Magnetic moments of Gd2AuGeSi2 (Fmmm)

The starting structure is that of Eu2AuGe3 (Fmmm), with Eu replaced by Gd, and the Ge on one of its sites replaced by Si.

Method
VASP relaxed the atoms and the lattice in PBE+U, with PBE PAW potentials (Si, Ge_d, Gd, Au), a 520 eV cutoff, Gaussian smearing of 0.1 eV, U = 6 eV on Gd f and 5×5×5 k-points along the computed cell's own vectors. The spins are collinear and spin–orbit coupling is left out, so no moment has an orbital part. An atom's moment is the part within a sphere round it, so the atoms' moments needn't add up to the cell's. In a test, a search of spin orders like the one below ended with antiparallel spins for three in four known antiferromagnets, and with parallel ones for seven in eight ferromagnets.

Computing times, on virtual CPUs of a shared server
Method | k-points | Work | Runs | Total CPU time
PBE+U (VASP) | 5×5×5 | 1 cell of 12 atoms, relaxed | 7 | 33 h
A total includes any relaxation, mostly from another method's geometry, and further runs for band edges, spin states, other properties or references, whose cells and meshes can differ.

The PBE+U formation energy is against the pure elements, each relaxed by the same method, and has no fitted corrections. In a test on known compounds, such values lay typically 0.05 eV per atom from measured enthalpies, and over 0.18 in one case of ten. It doesn't show whether the crystal is stable against other compounds.

Results
Net spin moment of the 12-atom cell: PBE+U gives 0.00 μB
Formation energy: PBE+U gives −0.720 eV/atom
Volume: PBE+U gives 20.91 Å³ per atom

In PBE+U the state given has antiparallel spins that cancel, and no gap or one of under 0.1 eV. Its spins started with sizes of 7 μB on Gd. The crystal was first relaxed from a start with parallel spins, and two other patterns of signs were then tried at that geometry. The lower lay 4 meV per atom of Gd below the first state, so it was relaxed in its turn and is the one given. The first had parallel spins, with a net moment of 28.63 μB for this cell. So small a difference leaves the true order open. The relaxation kept the symmetry of the atoms and their starting spins. Any distortions of under 0.02 Å were then averaged out.

Structure
The crystal is orthorhombic (Fmmm). Its 12-atom cell in JSON:
{"lattice_angstrom": [[0.0, 4.1665, 7.2344], [4.1616, 0.0, 7.2344], [4.1616, 4.1665, 0.0]], "species": ["Si", "Si", "Si", "Si", "Ge", "Ge", "Gd", "Gd", "Gd", "Gd", "Au", "Au"], "fractional": [[0.8303, 0.3309, 0.1697], [0.6691, 0.1697, 0.3309], [0.3309, 0.8303, 0.6691], [0.1697, 0.6691, 0.8303], [0.1637, 0.1637, 0.8363], [0.8363, 0.8363, 0.1637], [0.2426, 0.7574, 0.2426], [0.7574, 0.2426, 0.7574], [0.25, 0.25, 0.25], [0.75, 0.75, 0.75], [0.663, 0.663, 0.337], [0.337, 0.337, 0.663]]}

Spin moments in μB, in the same order of atoms:
PBE+U: 0.00 0.00 0.00 0.00 0.00 0.00 6.92 −6.92 6.93 −6.93 0.00 0.00